Relaxed structures: TiPtSi

Films of TiPtSi with (010) faces were cut to different thicknesses. Each has the bulk's composition, and bare surfaces. The in-plane lattice was held at the bulk's, and all atoms relaxed.

The (010) surface of TiPtSi (Pnma), 3.8 Å film, relaxed in PBE:
12
Lattice="7.397 0 0 0 6.3735 0 0 0 14.9077" pbc="T T F"
Si 4.517 1.479 6.239
Si 6.578 4.666 6.239
Pt 6.895 2.182 6.615
Pt 4.201 5.368 6.615
Ti 2.442 3.031 6.88
Ti 1.256 6.218 6.88
Ti 6.141 0.156 8.028
Ti 4.955 3.343 8.028
Pt 3.196 1.005 8.292
Pt 0.502 4.192 8.292
Si 0.819 1.708 8.668
Si 2.88 4.895 8.668

The (010) surface of TiPtSi (Pnma), 5.7 Å film, relaxed in PBE:
18
Lattice="7.397 0 0 0 6.3735 0 0 0 16.8154" pbc="T T F"
Si 4.656 1.48 6.337
Si 6.439 4.667 6.337
Pt 6.929 2.251 6.557
Pt 4.167 5.437 6.557
Ti 2.574 3.009 6.723
Ti 1.125 6.195 6.723
Ti 6.051 0.099 8.408
Pt 3.196 1.036 8.408
Si 0.865 1.747 8.408
Ti 5.044 3.285 8.408
Pt 0.503 4.222 8.408
Si 2.834 4.934 8.408
Ti 2.574 3.009 10.092
Ti 1.125 6.195 10.092
Pt 6.929 2.251 10.259
Pt 4.167 5.437 10.259
Si 4.656 1.48 10.478
Si 6.439 4.667 10.478

The (010) surface of TiPtSi (Pnma), 7.6 Å film, relaxed in PBE:
24
Lattice="7.397 0 0 0 6.3735 0 0 0 18.7231" pbc="T T F"
Si 4.709 1.467 6.323
Si 6.386 4.654 6.323
Pt 6.971 2.271 6.554
Pt 4.124 5.457 6.554
Ti 2.62 2.957 6.713
Ti 1.079 6.143 6.713
Ti 6.092 0.124 8.339
Ti 5.003 3.31 8.339
Pt 3.182 1.008 8.431
Si 0.884 1.696 8.431
Pt 0.517 4.195 8.431
Si 2.815 4.883 8.431
Si 4.582 1.491 10.292
Pt 6.88 2.179 10.292
Si 6.513 4.678 10.292
Pt 4.215 5.366 10.292
Ti 2.394 3.063 10.384
Ti 1.305 6.25 10.384
Ti 6.318 0.23 12.011
Ti 4.777 3.417 12.011
Pt 3.273 0.916 12.169
Pt 0.426 4.103 12.169
Si 1.011 1.72 12.4
Si 2.688 4.906 12.4

The (010) surface of TiPtSi (Pnma), 9.5 Å film, relaxed in PBE:
30
Lattice="7.397 0 0 0 6.3735 0 0 0 20.6308" pbc="T T F"
Si 4.714 1.473 6.31
Si 6.382 4.66 6.31
Pt 6.973 2.279 6.548
Pt 4.122 5.465 6.548
Ti 2.61 2.938 6.72
Ti 1.088 6.125 6.72
Ti 6.09 0.146 8.334
Ti 5.006 3.332 8.334
Pt 3.204 1.019 8.422
Si 0.881 1.698 8.42
Pt 0.494 4.205 8.422
Si 2.817 4.885 8.42
Si 4.603 1.541 10.315
Pt 6.889 2.221 10.315
Ti 2.396 3.053 10.315
Si 6.492 4.728 10.315
Pt 4.207 5.408 10.315
Ti 1.303 6.24 10.315
Pt 3.204 1.019 12.209
Si 0.881 1.698 12.211
Pt 0.494 4.205 12.209
Si 2.817 4.885 12.211
Ti 6.09 0.146 12.297
Ti 5.006 3.332 12.297
Ti 2.61 2.938 13.91
Ti 1.088 6.125 13.91
Pt 6.973 2.279 14.083
Pt 4.122 5.465 14.083
Si 4.714 1.473 14.321
Si 6.382 4.66 14.321
